Computed properties of YTiGa (P4/nmm)

This crystal was modelled from YTiGe (P4/nmm) by replacing Ge by Ga.

PBEsol: plane-wave DFT, gave the structure
PET-OMat-S: machine-learned potential, relaxed for itself

Computing times, on virtual CPUs of a shared Intel Xeon (Granite Rapids) server
Method | k-points | One run
PBEsol | 9×9×5 | 39 s on 1 CPU
r2SCAN | 9×9×5 | 34 s on 1 CPU
PET-OMat-S | n/a | under 1 s on 1 CPU
One run is the wall time to compute the 6-atom cell from scratch, at fixed geometry with those k-points, plus any analysis of its bands, orbitals and charges, which differs between methods.

The plasma energy is the unscreened one, from the bands' slopes on the Fermi surface, which was sampled on a fine grid of its own, and not on the k-mesh. It is not the plasmon's energy, which is shifted by transitions between bands. Among metals that have been measured, Drude fits to optical data mostly come within 10% of such values for simple and noble metals. They are up to about 40% lower for transition metals and their compounds, and lower still for strongly correlated ones. The mean over directions is a root mean square. The resistivity is only the part that phonons cause in a perfect, ordered crystal, by the Boltzmann equation with harmonic phonons and no thermal expansion. In tests, half of 39 compounds measured 1.2 to 2 times PBEsol's, in part from their defects. A third measured more, carbides often several times as much, and a few somewhat less. With a mean free path under about 3 nm a real metal's resistivity begins to saturate. That is left out, and may be why PBEsol puts titanium's and vanadium's about 25% high. The mean over directions is the inverse of the mean conductivity, and is near a polycrystal's value.

The crystal is tetragonal (P4/nmm). Its primitive cell in JSON:
{"lattice_angstrom": [[4.0535, 0.0, 0.0], [0.0, 4.0535, 0.0], [0.0, 0.0, 7.649]], "species": ["Ti", "Ti", "Ga", "Ga", "Y", "Y"], "fractional": [[0.5, 0.5, 0.0], [0.0, 0.0, 0.0], [0.5, 0.0, 0.241], [0.0, 0.5, 0.759], [0.0, 0.5, 0.3425], [0.5, 0.0, 0.6575]]}

At 0 K, PBEsol finds no imaginary vibration in a supercell of 108 atoms.

Property | PBEsol | PET-OMat-S
Formation energy (eV/atom) | −0.442 | −0.431
Volume per atom (Å³) | 20.95 | 21.77
Resistivity from phonons at 300 K (mean over directions), in μΩ cm | 94.9 | n/a
Drude plasma energy (mean over directions), in eV | 2.63 | n/a

It has no band gap in PBEsol, and the states at the Fermi level are mainly Ti d and Y d.